Relaxed structures: Cd2GeZnO4

In Cd2GeZnO4 at 6 GPa, every O atom was replaced by S or Se. Each began in the structure of Cd2GeZnO4, and the atoms and the lattice relaxed at 6 GPa within its symmetry.

Cd2GeZnS4 (Amm2), at 6 GPa, relaxed in PBE+D3(BJ) (VASP):
{"group": "Amm2", "cell": {"a": 5.196, "b": 7.375, "c": 7.409}, "sites": [["Cd", "4e", 0.5, 0.2482, 0.3785], ["Ge", "2a", 0, 0, 0.633], ["S", "2b", 0.5, 0, 0.1243], ["S", "2b", 0.5, 0, 0.6254], ["S", "4d", 0, 0.2451, 0.8634], ["Zn", "2a", 0, 0, 0.1335]]}

Cd2GeZnSe4 (Amm2), at 6 GPa, relaxed in PBE+D3(BJ) (VASP):
{"group": "Amm2", "cell": {"a": 5.429, "b": 7.671, "c": 7.672}, "sites": [["Cd", "4e", 0.5, 0.25, 0.3751], ["Ge", "2a", 0, 0, 0.6254], ["Se", "2b", 0.5, 0, 0.125], ["Se", "2b", 0.5, 0, 0.625], ["Se", "4d", 0, 0.2498, 0.8746], ["Zn", "2a", 0, 0, 0.1253]]}

Cd2GeZnSe4 (Amm2), at 6 GPa, relaxed in LDA (SIESTA):
{"group": "Amm2", "cell": {"a": 5.405, "b": 7.634, "c": 7.632}, "sites": [["Cd", "4e", 0.5, 0.2499, 0.3751], ["Ge", "2a", 0, 0, 0.6248], ["Se", "2b", 0.5, 0, 0.1251], ["Se", "2b", 0.5, 0, 0.6251], ["Se", "4d", 0, 0.25, 0.875], ["Zn", "2a", 0, 0, 0.1248]]}
